Computed properties of V5Cr6MoGe4 (C2)

V5Cr6MoGe4 was derived from Cr3Ge (Pm-3n) by making a 1 + 1 superlattice of Cr and Mo (111) planes, then replacing 83.3% of the Mo by V in an ordered pattern.

Structure relaxed by r2SCAN in our DFT code. Also run on that structure: the hybrid HSE06 (our DFT code). Relaxed separately: PBEsol (our DFT code) and the machine-learned potential MACE-MPA-0.

Computing times, on virtual CPUs of a shared AMD EPYC server
Method | k-points | One run
r2SCAN (our DFT code) | 6×6×6 | 2.5 min on 2 CPUs
r2SCAN (VASP) | 6×6×6 | not given
PBEsol (our DFT code) | 6×6×6 | 3.1 min on 1 CPU
r2SCAN (our DFT code, second run) | 6×6×6 | 3.3 min on 1 CPU
HSE06 (our DFT code) | 6×6×6 | 2.6 min on 12 CPUs
MACE-MPA-0 | n/a | under 1 s on 1 CPU
One run is the wall time to compute the 16-atom cell from scratch, at fixed geometry with those k-points, plus any analysis of its bands, orbitals and charges, which differs between methods.

The properties listed below are for a state with no moment on Cr. HSE06 tends to make a metal's bands too wide and its moments too large, so a GGA is often nearer to measurement. The density of states is a broadened average over interpolated bands, and can be 20% or more from the value at the Fermi level itself.

The crystal is monoclinic (C2). Its primitive cell in fractional coordinates:
a, b, c = 6.573, 6.588, 6.588 Å; α, β, γ = 59.78°, 119.97°, 119.97°
V 0.8732 0.6235 0.3744
V 0.3742 0.1243 0.8739
V 0.625 0.1252 0.6248
V 0.3768 0.3756 0.1265
V 0.8758 0.8761 0.6257
Cr 0.1234 0.3732 0.6249
Cr 0.6245 0.8746 0.1239
Cr 0.872 0.3725 0.8714
Cr 0.378 0.8786 0.3775
Cr 0.6255 0.6261 0.8754
Cr 0.1266 0.1251 0.3768
Mo 0.125 0.625 0.125
Ge 0.9989 0.0059 0.0003
Ge 0.5044 0.5004 0.5057
Ge 0.2511 0.7497 0.7441
Ge 0.7456 0.2443 0.2496

Property | r2SCAN | HSE06 | PBEsol | MACE-MPA-0
Formation energy (eV/atom) | −0.181 | n/a | −0.314 | −0.251
Volume per atom (Å³) | 12.59 | n/a | 12.40 | 12.86
Density of states within 0.4 eV of E_F (states/eV per atom) | 0.56 | 0.41 | 0.59 | n/a

It has no band gap in r2SCAN, and the states at the Fermi level are mainly Cr d and V d. It has none in HSE06 either.